Tetragonal Co5Cu4 from first principles

This crystal was built from Co5Pt4 (I4/mmm) by replacing Pt by Cu.

We optimised the atoms and lattice with plane-wave r2SCAN in VASP, keeping the symmetry. We then ran all-electron WC (FLEUR) on the result. For comparison we relaxed it with PBEsol (VASP) and the machine-learned potential PET-OMat-S.

Computing times, on virtual CPUs of a shared Intel Xeon server
Method | k-points | One run
r2SCAN (VASP) | 9×9×9 | not given
PBEsol (VASP) | 9×9×9 | not given
WC (FLEUR) | 9×9×9 | 7.3 min on 6 CPUs
MS-B86bl (VASP) | 9×9×9 | not given
rSCAN (VASP) | 9×9×9 | not given
PET-OMat-S | n/a | under 1 s on 1 CPU
PBEsol+DMFT (w2dynamics) | 10×10×10 | not given
One run is the wall time to compute the 9-atom cell from scratch, at fixed geometry with those k-points, plus any analysis of its bands, orbitals and charges, which differs between methods. DMFT's k-points and times are for primitive cells, which can have fewer atoms, and one run covers its bands and all the iterations of its loop.

r2SCAN tends to overstate a metal's moments. Optical values are for the mean permittivity over polarisations, from direct transitions, broadened by 0.1 eV or more, and lack excitons, local fields and phonons. They have a k-mesh of their own (12×12×12), which can leave them a few per cent off. Free electrons have Gaussian fillings of 0.2 eV here, and an assumed damping of 0.1 eV. In tests on known metals, the reflectance of orange or red light was typically 5 points off, but up to 30 in coloured ones such as copper and gold. In tests on known crystals, the index and extinction at 193 nm were typically 0.1 off, and at times 0.6. The spins were started parallel, and another order may lie lower.

The crystal is tetragonal (I4/mmm). Its primitive cell in fractional coordinates:
a, b, c = 5.598, 5.598, 5.598 Å; α, β, γ = 95.87°, 95.87°, 142.71°
Co 0 0 0
Co 0.3354 0.3354 0.6708
Co 0.6646 0.6646 0.3292
Co 0.3354 0.6646 0
Co 0.6646 0.3354 0
Cu 0 0.3338 0.3338
Cu 0 0.6662 0.6662
Cu 0.3338 0 0.3338
Cu 0.6662 0 0.6662

At 0 K, PET-OMat-S finds no imaginary vibration in a supercell of 72 atoms. In r2SCAN it is unstable against its elements.

Property | Method and value
Formation energy (eV/atom) | r2SCAN gives 0.097, PBEsol gives 0.135, PET-OMat-S gives 0.126
Spin moment per atom (μB) | r2SCAN gives 1.04, PBEsol gives 0.90, WC gives 0.93
Volume per atom (Å³) | r2SCAN gives 11.19, PBEsol gives 10.82, PET-OMat-S gives 11.30
Reflectance at 589 nm (%) | r2SCAN gives 63.4, PBEsol gives 68.5
Refractive index at 589 nm | r2SCAN gives 2.22, PBEsol gives 2.23
Extinction coefficient at 193 nm | r2SCAN gives 1.77, PBEsol gives 1.88

It has no band gap in r2SCAN, and the states at the Fermi level are mainly Co d. Dynamical mean-field theory (PBEsol+DMFT in w2dynamics; U = 7.3 eV and J = 0.88 eV on Co d) describes the paramagnet at 600 K. Such results depend on U and J. The paramagnet is a metal whose quasiparticles are damped, so its mass enhancement is rough. It has a mass enhancement of 3.7 and unscreened d moments of up to 1.2 μB.